Relaxed structures: GeSi5C6

One point defect at a time was put into GeSi5C6: C-on-Ge antisite; Cu interstitial; H interstitial. The perfect cell has 48 atoms. Its lattice was held, and the atoms relaxed.

A neutral C-on-Ge antisite in GeSi5C6 (P3m1), 48-atom cell, relaxed in PBE (VASP):
{"group": "P3m1", "cell": {"a": 6.242, "c": 15.323}, "sites": [["C", "1a", 0, 0, 0.2932], ["C", "1a", 0, 0, 0.8333], ["C", "1a", 0, 0, 0.9448], ["C", "1b", "1/3", "2/3", 0.1268], ["C", "1b", "1/3", "2/3", 0.6331], ["C", "1c", "2/3", "1/3", 0.4578], ["C", "1c", "2/3", "1/3", 0.7864], ["C", "3d", 0.1451, 0.2901, 0.7937], ["C", "3d", 0.1675, 0.335, 0.4589], ["C", "3d", 0.3298, 0.1649, 0.125], ["C", "3d", 0.3332, 0.1666, 0.624], ["C", "3d", 0.5, 0.0001, 0.9628], ["C", "3d", 0.5003, 0.0005, 0.2915], ["Ge", "3d", 0.5011, 0.0022, 0.8335], ["Si", "1a", 0, 0, 0.1681], ["Si", "1b", "1/3", "2/3", 0.0026], ["Si", "1b", "1/3", "2/3", 0.5031], ["Si", "1c", "2/3", "1/3", 0.3332], ["Si", "1c", "2/3", "1/3", 0.6642], ["Si", "3d", 0, 0.5, 0.1664], ["Si", "3d", 0.162, 0.324, 0.6686], ["Si", "3d", 0.1673, 0.3346, 0.3336], ["Si", "3d", 0.3292, 0.1646, 0.9987], ["Si", "3d", 0.3332, 0.1666, 0.4995]]}

A neutral Cu interstitial in GeSi5C6 (P3m1), 48-atom cell, spin-polarized, relaxed in PBE (VASP):
{"group": "P3m1", "cell": {"a": 6.242, "c": 15.323}, "sites": [["C", "1a", 0, 0, 0.1197], ["C", "1a", 0, 0, 0.6211], ["C", "1b", "1/3", "2/3", 0.4574], ["C", "1b", "1/3", "2/3", 0.7838], ["C", "1c", "2/3", "1/3", 0.29], ["C", "1c", "2/3", "1/3", 0.9595], ["C", "3d", 0.0002, 0.5001, 0.6217], ["C", "3d", 0.1669, 0.3338, 0.9596], ["C", "3d", 0.1729, 0.3459, 0.2923], ["C", "3d", 0.3332, 0.1666, 0.7838], ["C", "3d", 0.3344, 0.1672, 0.458], ["C", "3d", 0.5014, 0.0028, 0.1233], ["Cu", "1a", 0, 0, 0.2499], ["Ge", "1c", "2/3", "1/3", 0.8291], ["Ge", "3d", 0.1667, 0.3334, 0.8293], ["Si", "1a", 0, 0, 0.4974], ["Si", "1a", 0, 0, 0.9974], ["Si", "1b", "1/3", "2/3", 0.3349], ["Si", "1b", "1/3", "2/3", 0.6616], ["Si", "1c", "2/3", "1/3", 0.1662], ["Si", "3d", 0.0017, 0.5008, 0.4984], ["Si", "3d", 0.1737, 0.3475, 0.1621], ["Si", "3d", 0.3333, 0.1666, 0.6614], ["Si", "3d", 0.3481, 0.174, 0.3368], ["Si", "3d", 0.5002, 0.0003, 0.9985]]}

A neutral H interstitial in GeSi5C6 (P3m1), 48-atom cell, relaxed in PBE (VASP):
49
Lattice="3.1212 -5.4061 0 -6.2424 0 0 0 0 -15.3232" pbc="T T T"
C -0.032 -3.585 -15.065
C -3.153 -3.583 -14.82
C -4.712 -0.884 -14.82
C -1.595 -0.884 -14.82
H -0.035 -3.586 -13.965
Ge -3.152 -3.581 -12.813
Ge -4.709 -0.886 -12.813
Ge -1.596 -0.886 -12.813
Ge -0.031 -3.586 -12.175
C -3.152 -1.784 -12.084
C -1.652 -4.522 -12.026
C 1.589 -4.522 -12.027
C -0.031 -1.715 -12.026
Si -3.153 -1.784 -10.185
Si -1.612 -4.499 -10.134
Si 1.55 -4.499 -10.134
Si -0.031 -1.76 -10.134
C -0.031 -5.398 -9.56
C -1.6 -2.68 -9.56
C 1.538 -2.68 -9.56
C 3.09 -5.388 -9.5
Si -0.032 -5.395 -7.658
Si -1.598 -2.681 -7.657
Si 1.535 -2.681 -7.658
Si 3.09 -5.388 -7.629
C -1.588 -4.484 -7.039
C 1.525 -4.484 -7.039
C -3.153 -1.784 -7.034
C -0.032 -1.788 -7.039
Si -1.588 -4.484 -5.154
Si 1.524 -4.484 -5.153
Si -0.032 -1.789 -5.154
Si -3.153 -1.784 -5.15
C -3.153 -3.59 -4.546
C -0.032 -3.586 -4.535
C -4.718 -0.88 -4.546
C -1.589 -0.88 -4.546
Si -3.154 -3.588 -2.666
Si -0.032 -3.586 -2.653
Si -4.716 -0.881 -2.666
Si -1.591 -0.881 -2.666
C -0.032 -5.401 -2.056
C -1.605 -2.678 -2.057
C 1.54 -2.678 -2.056
C 3.089 -5.388 -2.022
Si -4.686 -2.668 -0.173
Si -1.621 -2.668 -0.174
Si -3.153 -0.014 -0.173
Si 3.089 -5.388 -0.118
